Crystal record: AgPd4Sn (F-43m)

AgPd4Sn was built from AgCu4Sn (F-43m) by replacing Cu by Pd.

PBEsol: plane-wave DFT (VASP), gave the structure
SevenNet-l3i5: machine-learned potential, relaxed for itself
r2SCAN: meta-GGA DFT (VASP), relaxed for itself

Computing times, on virtual CPUs of a shared AMD EPYC server
Method | k-points | One run
PBEsol (VASP) | 9×9×9 | not given
r2SCAN (VASP) | 9×9×9 | not given
rMS-RPBEl (VASP) | 9×9×9 | not given
SevenNet-l3i5 | n/a | under 1 s on 1 CPU
PBEsol+DMFT (w2dynamics) | 14×14×14 | 9 min on 8 CPUs
One run is the wall time to compute the 6-atom cell from scratch, at fixed geometry with those k-points, plus any analysis of its bands, orbitals and charges, which differs between methods. DMFT's k-points and times are for primitive cells, which can have fewer atoms, and one run covers its bands and all the iterations of its loop.

A machine-learned potential finds that this structure, once disturbed, distorts and gains at least 194 meV per atom. The density of states is a broadened average over interpolated bands, and can be 20% or more from the value at the Fermi level itself.

Property | Method and value
Formation energy (eV/atom) | PBEsol gives −0.073, SevenNet-l3i5 gives −0.112
Volume per atom (Å³) | PBEsol gives 16.75, SevenNet-l3i5 gives 17.50, r2SCAN gives 17.24
Bulk modulus (GPa) | PBEsol gives 146, r2SCAN gives 134
Density of states at E_F (states/eV per atom) | PBEsol gives 0.58, r2SCAN gives 0.55
Shear modulus (GPa) | PBEsol gives 34, r2SCAN gives 29
Debye temperature from elasticity (K) | PBEsol gives 234, r2SCAN gives 217
Highest phonon at Γ (cm⁻¹) | PBEsol gives 318, SevenNet-l3i5 gives 288, r2SCAN gives 308

It has no band gap in PBEsol, and the states at the Fermi level are mainly Pd d. Dynamical mean-field theory (PBEsol+DMFT in w2dynamics; U = 5.1 eV and J = 0.7 eV on Pd d) describes the paramagnet at 600 K. Such results depend on U and J. The paramagnet is a Fermi liquid. It has a mass enhancement of 1.1 and no large unscreened d moment.

At 0 K, PBEsol finds it unstable, with imaginary vibration at the zone centre (down to 65i cm⁻¹).

The crystal is cubic, F-43m (No. 216), with a = 7.380 Å. Its sites are Pd 16e (0.125, 0.125, 0.625); Ag 4a (0, 0, 0); Sn 4c (1/4, 1/4, 1/4).